Relaxed structures: Rb2SnCl6

In Rb2SnCl6, every Sn atom was replaced by Ti, Pt or Pb. Each began in the structure of Rb2SnCl6, and the atoms and the lattice relaxed within its symmetry.

Rb2SnCl6 (Fm-3m), relaxed in LDA (SIESTA):
{"group": "Fm-3m", "cell": {"a": 9.765}, "sites": [["Cl", "24e", 0, 0, 0.2512], ["Rb", "8c", 0.25, 0.25, 0.25], ["Sn", "4a", 0, 0, 0]]}

Rb2TiCl6 (Fm-3m), relaxed in LDA (SIESTA):
{"group": "Fm-3m", "cell": {"a": 9.551}, "sites": [["Cl", "24e", 0, 0, 0.2432], ["Rb", "8c", 0.25, 0.25, 0.25], ["Ti", "4a", 0, 0, 0]]}

Rb2PtCl6 (Fm-3m), relaxed in r2SCAN (VASP):
{"group": "Fm-3m", "cell": {"a": 9.965}, "sites": [["Cl", "24e", 0, 0, 0.2343], ["Pt", "4a", 0, 0, 0], ["Rb", "8c", 0.25, 0.25, 0.25]]}

Rb2PtCl6 (Fm-3m), relaxed in LDA (SIESTA):
{"group": "Fm-3m", "cell": {"a": 9.537}, "sites": [["Cl", "24e", 0, 0, 0.243], ["Pt", "4a", 0, 0, 0], ["Rb", "8c", 0.25, 0.25, 0.25]]}

Rb2PbCl6 (Fm-3m), relaxed in r2SCAN (VASP):
{"group": "Fm-3m", "cell": {"a": 10.273}, "sites": [["Cl", "24e", 0, 0, 0.2472], ["Pb", "4a", 0, 0, 0], ["Rb", "8c", 0.25, 0.25, 0.25]]}

Rb2PbCl6 (Fm-3m), relaxed in PBEsol (GPAW):
{"group": "Fm-3m", "cell": {"a": 10.174}, "sites": [["Cl", "24e", 0, 0, 0.2487], ["Pb", "4a", 0, 0, 0], ["Rb", "8c", 0.25, 0.25, 0.25]]}

Rb2PbCl6 (Fm-3m), relaxed in LDA (SIESTA):
{"group": "Fm-3m", "cell": {"a": 9.876}, "sites": [["Cl", "24e", 0, 0, 0.2578], ["Pb", "4a", 0, 0, 0], ["Rb", "8c", 0.25, 0.25, 0.25]]}
